Relaxed structures: Pt5Pd

In Pt5Pd, every Pd atom was replaced by Zn, Rh or Au. Each began in the structure of Pt5Pd, and the atoms and the lattice relaxed within its symmetry.

Pt5Pd (P4/mmm), relaxed in LAK (VASP):
{"group": "P4/mmm", "cell": {"a": 2.831, "c": 12.022}, "sites": [["Pd", "1a", 0, 0, 0], ["Pt", "1d", 0.5, 0.5, 0.5], ["Pt", "2g", 0, 0, 0.334], ["Pt", "2h", 0.5, 0.5, 0.1672]]}

Pt5Pd (P4/mmm), relaxed in MS1 (VASP):
{"group": "P4/mmm", "cell": {"a": 2.753, "c": 11.659}, "sites": [["Pd", "1a", 0, 0, 0], ["Pt", "1d", 0.5, 0.5, 0.5], ["Pt", "2g", 0, 0, 0.3328], ["Pt", "2h", 0.5, 0.5, 0.1658]]}

Pt5Zn (P4/mmm), relaxed in LAK (VASP):
{"group": "P4/mmm", "cell": {"a": 2.816, "c": 11.852}, "sites": [["Pt", "1d", 0.5, 0.5, 0.5], ["Pt", "2g", 0, 0, 0.3298], ["Pt", "2h", 0.5, 0.5, 0.1535], ["Zn", "1a", 0, 0, 0]]}

Pt5Zn (P4/mmm), relaxed in MS1 (VASP):
{"group": "P4/mmm", "cell": {"a": 2.744, "c": 11.561}, "sites": [["Pt", "1d", 0.5, 0.5, 0.5], ["Pt", "2g", 0, 0, 0.331], ["Pt", "2h", 0.5, 0.5, 0.1581], ["Zn", "1a", 0, 0, 0]]}

Pt5Rh (P4/mmm), relaxed in LAK (VASP):
{"group": "P4/mmm", "cell": {"a": 2.809, "c": 12.013}, "sites": [["Pt", "1d", 0.5, 0.5, 0.5], ["Pt", "2g", 0, 0, 0.3296], ["Pt", "2h", 0.5, 0.5, 0.1595], ["Rh", "1a", 0, 0, 0]]}

Pt5Rh (P4/mmm), relaxed in MS1 (VASP):
{"group": "P4/mmm", "cell": {"a": 2.737, "c": 11.686}, "sites": [["Pt", "1d", 0.5, 0.5, 0.5], ["Pt", "2g", 0, 0, 0.3306], ["Pt", "2h", 0.5, 0.5, 0.1611], ["Rh", "1a", 0, 0, 0]]}

Pt5Au (P4/mmm), relaxed in LAK (VASP):
{"group": "P4/mmm", "cell": {"a": 2.855, "c": 12.186}, "sites": [["Au", "1a", 0, 0, 0], ["Pt", "1d", 0.5, 0.5, 0.5], ["Pt", "2g", 0, 0, 0.3396], ["Pt", "2h", 0.5, 0.5, 0.1772]]}

Pt5Au (P4/mmm), relaxed in MS1 (VASP):
{"group": "P4/mmm", "cell": {"a": 2.771, "c": 11.815}, "sites": [["Au", "1a", 0, 0, 0], ["Pt", "1d", 0.5, 0.5, 0.5], ["Pt", "2g", 0, 0, 0.3374], ["Pt", "2h", 0.5, 0.5, 0.1744]]}
